Computed properties of Pt3Zn3Ga2 (Pm)

Pt3Zn3Ga2 was derived from Pt3Hg3In2 (Pm; itself made from Au3In by substitution) by replacing In by Ga, then replacing Hg by Zn.

Structure relaxed by PBE in the program VASP. Relaxed separately: the machine-learned potential PET-OMat-S.

Computing times, on virtual CPUs of a shared server
Method | k-points | One run
PBE (VASP) | 7×9×5 | 4.2 min on 1 CPU
PET-OMat-S | n/a | under 1 s on 1 CPU
One run is the wall time to compute the 8-atom cell from scratch, at fixed geometry with those k-points, plus any analysis of its bands, orbitals and charges, which differs between methods.

An atom moved by 1.2 Å as the cell relaxed, so its bonds may not be those that it was built with. The cell's proportions changed by 73% as it relaxed. The density of states is a broadened average over interpolated bands, and can be 20% or more from the value at the Fermi level itself.

data_Pt3Zn3Ga2
_symmetry_space_group_name_H-M 'Pm'
_symmetry_Int_Tables_number 6
_cell_length_a 5.142
_cell_length_b 4.336
_cell_length_c 5.479
_cell_angle_alpha 90
_cell_angle_beta 94.98
_cell_angle_gamma 90
loop_
_atom_site_label
_atom_site_fract_x
_atom_site_fract_y
_atom_site_fract_z
Ga1 0.6456 0.5 0.7363
Ga2 0.8788 0 0.4608
Pt1 0.1836 0.5 0.5174
Pt2 0.8234 0 0.944
Pt3 0.6635 0.5 0.2562
Zn1 0.357 0 0.2685
Zn2 0.3156 0 0.7894
Zn3 0.1324 0.5 0.0274

Property | Method and value
Formation energy (eV/atom) | PBE gives −0.439, PET-OMat-S gives −0.453
Volume per atom (Å³) | PBE gives 15.21, PET-OMat-S gives 15.24
Bulk modulus (GPa) | PET-OMat-S gives 122
Density of states at E_F (states/eV per atom) | PBE gives 0.33

It has no band gap in PBE. Local-orbital PBE in the program SIESTA has no result, as its relaxation didn't settle in 14 steps.

At 0 K, PET-OMat-S finds no imaginary vibration in a supercell of 64 atoms.